Relaxed structures: ScFeGe

In ScFeGe, one Fe atom in 9 was replaced by Cr, Mo or Ru. All runs used one cell of 27 atoms, in which the atoms and the lattice relaxed.

ScFeGe (P31m), spin-polarized, relaxed in PBE:
{"group": "P31m", "cell": {"a": 6.482, "c": 3.961}, "sites": [["Fe", "3c", 0, 0.2267, 0.0001], ["Ge", "1a", 0, 0, 0.5001], ["Ge", "2b", "1/3", "2/3", 0], ["Sc", "3c", 0, 0.5778, 0.4998]]}

ScFeGe (P31m), spin-polarized, relaxed in r2SCAN (doubtful):
{"group": "P31m", "cell": {"a": 6.58, "c": 3.945}, "sites": [["Fe", "3c", 0, 0.7701, 0], ["Ge", "1a", 0, 0, 0.5002], ["Ge", "2b", "1/3", "2/3", 0], ["Sc", "3c", 0, 0.4158, 0.4999]]}

Cr substituting for Fe in ScFeGe (P31m), 1 in 9, spin-polarized, relaxed in PBE:
27
Lattice="6.5466 0 3.9483 -3.2726 5.6258 3.9471 -3.2726 -5.6258 3.9471" pbc="T T T"
Ge -0.097 0 1.978
Fe 1.493 0 3.855
Ge -3.285 -1.901 3.965
Fe -0.756 -1.285 3.996
Fe -0.756 1.285 3.996
Ge -3.285 1.901 3.965
Sc -1.895 -3.298 5.911
Sc 1.399 -2.397 5.92
Sc -2.679 0 5.907
Ge 0.093 0 5.904
Sc 3.709 0 5.938
Sc 1.399 2.397 5.92
Sc -1.895 3.298 5.911
Fe -0.717 -1.272 7.833
Fe -0.717 1.272 7.833
Fe 2.483 -4.371 7.903
Ge 0.003 -3.747 7.893
Ge -3.237 -1.897 7.883
Cr -5.036 0 7.903
Ge -3.237 1.897 7.883
Ge 0.003 3.747 7.893
Fe 2.483 4.371 7.903
Fe 1.49 0 7.975
Sc 1.375 -2.377 9.885
Sc -2.743 0 9.869
Ge -0.039 0 9.876
Sc 1.375 2.377 9.885

Cr substituting for Fe in ScFeGe (P31m), 1 in 9, spin-polarized, relaxed in r2SCAN (doubtful):
27
Lattice="6.5985 0 3.9416 -3.2992 5.696 3.9416 -3.2992 -5.696 3.9416" pbc="T T T"
Ge -0.002 0 1.947
Fe -0.756 -1.299 3.935
Fe 1.508 0 3.933
Fe -0.756 1.299 3.935
Sc -1.921 -3.322 5.912
Sc 1.369 -2.364 5.915
Sc -2.723 0 5.895
Ge 0.006 0 5.91
Sc 3.842 0 5.92
Sc 1.369 2.364 5.915
Sc -1.921 3.322 5.912
Fe 2.5 -4.408 7.889
Ge 0.004 -3.791 7.886
Ge -3.271 -1.911 7.88
Ge 3.289 -1.913 7.885
Fe -0.744 -1.306 7.885
Cr -5.032 0 7.877
Fe 1.499 0 7.896
Fe -0.744 1.306 7.885
Ge -3.271 1.911 7.88
Ge 3.289 1.913 7.885
Ge 0.004 3.791 7.886
Fe 2.5 4.408 7.889
Sc 1.363 -2.371 9.852
Sc -2.751 0 9.864
Ge -0.015 0 9.879
Sc 1.363 2.371 9.852

Mo substituting for Fe in ScFeGe (P31m), 1 in 9, spin-polarized, relaxed in PBE:
27
Lattice="6.619 0 3.928 -3.3084 5.6388 3.9262 -3.3084 -5.6388 3.9262" pbc="T T T"
Ge -0.124 0 1.989
Fe 1.53 0 3.837
Ge -3.313 -1.904 3.95
Fe -0.764 -1.278 3.986
Fe -0.764 1.278 3.986
Ge -3.313 1.904 3.95
Sc -1.904 -3.33 5.867
Sc 1.426 -2.397 5.898
Sc -2.677 0 5.886
Ge 0.109 0 5.89
Sc 3.753 0 5.912
Sc 1.426 2.397 5.898
Sc -1.904 3.33 5.867
Ge -3.257 -1.921 7.836
Fe -0.734 -1.29 7.779
Mo -5.101 0 7.834
Fe -0.734 1.29 7.779
Ge -3.257 1.921 7.836
Fe 2.471 -4.366 7.864
Ge -0.003 -3.75 7.852
Ge -0.003 3.75 7.852
Fe 2.471 4.366 7.864
Fe 1.537 0 7.956
Sc 1.396 -2.362 9.837
Sc -2.778 0 9.81
Ge -0.089 0 9.78
Sc 1.396 2.362 9.837

Mo substituting for Fe in ScFeGe (P31m), 1 in 9, spin-polarized, relaxed in r2SCAN (doubtful):
27
Lattice="6.658 0 3.9066 -3.3294 5.7374 3.9074 -3.3294 -5.7374 3.9074" pbc="T T T"
Ge -0.071 0 1.936
Ge 0.029 -3.799 3.901
Ge -3.332 -1.89 3.923
Fe -0.771 -1.312 3.911
Fe 1.547 0 3.868
Fe -0.771 1.312 3.911
Ge -3.332 1.89 3.923
Ge 0.029 3.799 3.901
Sc -1.945 -3.375 5.841
Sc -1.945 3.375 5.841
Sc 1.397 -2.364 5.853
Sc -2.711 0 5.88
Ge 0.031 0 5.863
Sc 3.866 0 5.86
Sc 1.397 2.364 5.853
Fe 2.519 -4.34 7.814
Ge 0.015 -3.813 7.803
Fe -0.75 -1.325 7.81
Mo -5.13 0 7.821
Fe -0.75 1.325 7.81
Ge 0.015 3.813 7.803
Fe 2.519 4.34 7.814
Fe 1.55 0 7.85
Sc 1.373 -2.372 9.795
Sc -2.765 0 9.75
Ge -0.056 0 9.783
Sc 1.373 2.372 9.795

Ru substituting for Fe in ScFeGe (P31m), 1 in 9, spin-polarized, relaxed in PBE:
27
Lattice="6.5743 0 3.9309 -3.2874 5.6187 3.9314 -3.2874 -5.6187 3.9314" pbc="T T T"
Ge 0.059 0 1.918
Ge 3.256 -1.884 3.943
Fe -0.742 -1.255 3.862
Fe -0.742 1.255 3.862
Ge 3.256 1.884 3.943
Fe 1.475 0 3.995
Sc -1.863 -3.248 5.836
Sc -1.863 3.248 5.836
Sc 1.377 -2.346 5.935
Sc -2.791 0 5.921
Ge -0.071 0 5.896
Sc 3.866 0 5.878
Sc 1.377 2.346 5.935
Ge -3.214 -1.923 7.849
Ru -4.962 0 7.821
Fe 1.461 0 7.835
Ge -3.214 1.923 7.849
Fe 2.437 -4.341 7.898
Ge 3.281 -1.87 7.862
Fe -0.717 -1.277 7.904
Fe -0.717 1.277 7.904
Ge 3.281 1.87 7.862
Fe 2.437 4.341 7.898
Sc 1.388 -2.333 9.849
Sc -2.818 0 9.818
Sc 1.388 2.333 9.849
Ge -0.062 0 9.882

Ru substituting for Fe in ScFeGe (P31m), 1 in 9, spin-polarized, relaxed in r2SCAN (doubtful):
27
Lattice="6.6122 0 3.9089 -3.3059 5.7131 3.9085 -3.3059 -5.7131 3.9085" pbc="T T T"
Ge -0.015 0 1.85
Ge 0.038 -3.778 3.904
Ge -3.301 -1.852 3.92
Fe -0.748 -1.282 3.856
Fe 1.518 0 3.893
Fe -0.748 1.282 3.856
Ge -3.301 1.852 3.92
Ge 0.038 3.778 3.904
Sc -1.922 -3.342 5.815
Sc 3.861 0 5.834
Sc -1.922 3.342 5.815
Sc 1.374 -2.359 5.885
Sc -2.741 0 5.922
Ge -0.017 0 5.861
Sc 1.374 2.359 5.885
Fe 2.477 -4.278 7.827
Ge -0.015 -3.795 7.81
Ru -5.013 0 7.816
Fe 1.504 0 7.836
Ge -0.015 3.795 7.81
Fe 2.477 4.278 7.827
Fe -0.728 -1.3 7.864
Fe -0.728 1.3 7.864
Sc -2.779 0 9.732
Sc 1.381 -2.369 9.797
Sc 1.381 2.369 9.797
Ge -0.034 0 9.885
